Relaxed structures: NaF

In NaF, a fraction x of the Na atoms was replaced by K. Every composition used one cell of 8 atoms with 4 of these sites, and the atoms and the lattice relaxed.

KNa3F4 (Pm-3m), relaxed in PBE (VASP):
{"group": "Pm-3m", "cell": {"a": 4.951}, "sites": [["F", "1b", 0.5, 0.5, 0.5], ["F", "3d", 0, 0, 0.5], ["K", "1a", 0, 0, 0], ["Na", "3c", 0, 0.5, 0.5]]}

KNaF2 (P4/mmm), relaxed in PBEsol (Quantum ESPRESSO):
{"group": "P4/mmm", "cell": {"a": 3.569, "c": 5.039}, "sites": [["F", "1b", 0, 0, 0.5], ["F", "1c", 0.5, 0.5, 0], ["K", "1a", 0, 0, 0], ["Na", "1d", 0.5, 0.5, 0.5]]}

KNaF2 (P4/mmm), relaxed in PBE (VASP):
{"group": "P4/mmm", "cell": {"a": 3.637, "c": 5.134}, "sites": [["F", "1b", 0, 0, 0.5], ["F", "1c", 0.5, 0.5, 0], ["K", "1a", 0, 0, 0], ["Na", "1d", 0.5, 0.5, 0.5]]}

K3NaF4 (Pm-3m), unstable to distortion according to a learned potential, relaxed in PBEsol (Quantum ESPRESSO):
{"group": "Pm-3m", "cell": {"a": 5.179}, "sites": [["F", "1a", 0, 0, 0], ["F", "3c", 0, 0.5, 0.5], ["K", "3d", 0, 0, 0.5], ["Na", "1b", 0.5, 0.5, 0.5]]}

K3NaF4 (Pm-3m), unstable to distortion according to a learned potential, relaxed in PBE (VASP):
{"group": "Pm-3m", "cell": {"a": 5.293}, "sites": [["F", "1a", 0, 0, 0], ["F", "3c", 0, 0.5, 0.5], ["K", "3d", 0, 0, 0.5], ["Na", "1b", 0.5, 0.5, 0.5]]}
